Relaxed structures: TiMo3W2PtAl

In TiMo3W2PtAl, every Al atom was replaced by Cu or Ir. Each began in the structure of TiMo3W2PtAl, and the atoms and the lattice relaxed within its symmetry.

TiMo3W2PtAl (Pm), relaxed in HSE06:
{"group": "Pm", "cell": {"a": 4.955, "b": 4.969, "c": 4.969, "beta": 90.28}, "sites": [["Al", "1b", 0.501, 0.5, 0.4945], ["Mo", "1b", 0.7421, 0.5, 0.9957], ["Mo", "2c", 0.0007, 0.2522, 0.5094], ["Pt", "1a", 0.0016, 0, 0.0136], ["Ti", "1a", 0.5007, 0, 0.2461], ["W", "1a", 0.5013, 0, 0.7439], ["W", "1b", 0.2519, 0.5, 0.9872]]}

TiMo3W2PtCu (Pm), relaxed in PBEsol:
{"group": "Pm", "cell": {"a": 4.931, "b": 4.914, "c": 4.933, "beta": 90.14}, "sites": [["Cu", "1b", 0.5006, 0.5, 0.5129], ["Mo", "1b", 0.2555, 0.5, 0.01], ["Mo", "2c", 0.0001, 0.2511, 0.4898], ["Pt", "1a", 0.9986, 0, 0.9849], ["Ti", "1a", 0.4997, 0, 0.7481], ["W", "1a", 0.4995, 0, 0.249], ["W", "1b", 0.746, 0.5, 0.0155]]}

TiMo3W2PtCu (Pm), relaxed in HSE06:
{"group": "Pm", "cell": {"a": 4.946, "b": 4.922, "c": 4.959, "beta": 90.46}, "sites": [["Cu", "1b", 0.5006, 0.5, 0.5174], ["Mo", "1b", 0.2576, 0.5, 0.0076], ["Mo", "2c", 0.001, 0.2515, 0.4848], ["Pt", "1a", 0.996, 0, 0.9792], ["Ti", "1a", 0.5014, 0, 0.7491], ["W", "1a", 0.4962, 0, 0.2481], ["W", "1b", 0.7462, 0.5, 0.029]]}

TiMo3W2PtIr (Pm), relaxed in PBEsol:
{"group": "Pm", "cell": {"a": 4.956, "b": 4.938, "c": 4.978, "beta": 90.03}, "sites": [["Ir", "1b", 0.4828, 0.5, 0.4979], ["Mo", "1b", 0.9935, 0.5, 0.7458], ["Mo", "2c", 0.509, 0.251, 0.9983], ["Pt", "1a", 0.0141, 0, 0.0029], ["Ti", "1a", 0.2499, 0, 0.5012], ["W", "1a", 0.7483, 0, 0.5017], ["W", "1b", 0.9935, 0.5, 0.254]]}

TiMo3W2PtIr (Pm), relaxed in HSE06:
{"group": "Pm", "cell": {"a": 4.959, "b": 4.954, "c": 4.985, "beta": 90.0}, "sites": [["Ir", "1b", 0.522, 0.5, 0.4969], ["Mo", "1b", 0.0056, 0.5, 0.7446], ["Mo", "2c", 0.4897, 0.2543, 0.9974], ["Pt", "1a", 0.9822, 0, 0.0056], ["Ti", "1a", 0.7502, 0, 0.5006], ["W", "1a", 0.2525, 0, 0.5055], ["W", "1b", 0.0079, 0.5, 0.2519]]}
